Mn2FeO3 (P-3m1)

This crystal was built from Mn2NiO3 (P-3m1) by replacing Ni by Fe.

Method
PBEsol: plane-wave DFT (VASP), gave the structure
SevenNet-0: machine-learned potential, relaxed for itself

Computing times, on virtual CPUs of a shared server
Method | k-points | One run
PBEsol (VASP) | 13×13×5 | 4.3 min on 2 CPUs
SevenNet-0 | n/a | under 1 s on 1 CPU
One run is the wall time to compute the 6-atom cell from scratch, at fixed geometry with those k-points, plus any analysis of its bands, orbitals and charges, which differs between methods.

The density of states is a broadened average over interpolated bands, and can be 20% or more from the value at the Fermi level itself. PBEsol often misses the gap of magnetic compounds like this one. The formation energy's elemental references include antiferromagnetic fcc Mn. The spins were started parallel, and another order may lie lower.

Structure
data_Mn2FeO3
_symmetry_space_group_name_H-M 'P-3m1'
_symmetry_Int_Tables_number 164
_cell_length_a 3.049
_cell_length_b 3.049
_cell_length_c 7.405
_cell_angle_alpha 90
_cell_angle_beta 90
_cell_angle_gamma 120
loop_
_atom_site_label
_atom_site_fract_x
_atom_site_fract_y
_atom_site_fract_z
O1 0.3333 0.6667 0.1661
O2 0 0 0.5
Mn1 0.6667 0.3333 0.3269
Fe1 0 0 0

Properties
Formation energy (eV/atom): PBEsol gives −1.112
Spin moment per atom (μB): PBEsol gives 2.12
Volume per atom (Å³): PBEsol gives 9.94, SevenNet-0 gives 11.19
Density of states at E_F (states/eV per atom): PBEsol gives 0.67

It has no band gap in PBEsol, and the states at the Fermi level are mainly Mn d and Fe d. In GPAW, PBEsol gives a formation energy of −1.008 eV/atom.

Stability
At 0 K, SevenNet-0 finds it unstable, with imaginary vibration at the zone centre (down to 108i cm⁻¹).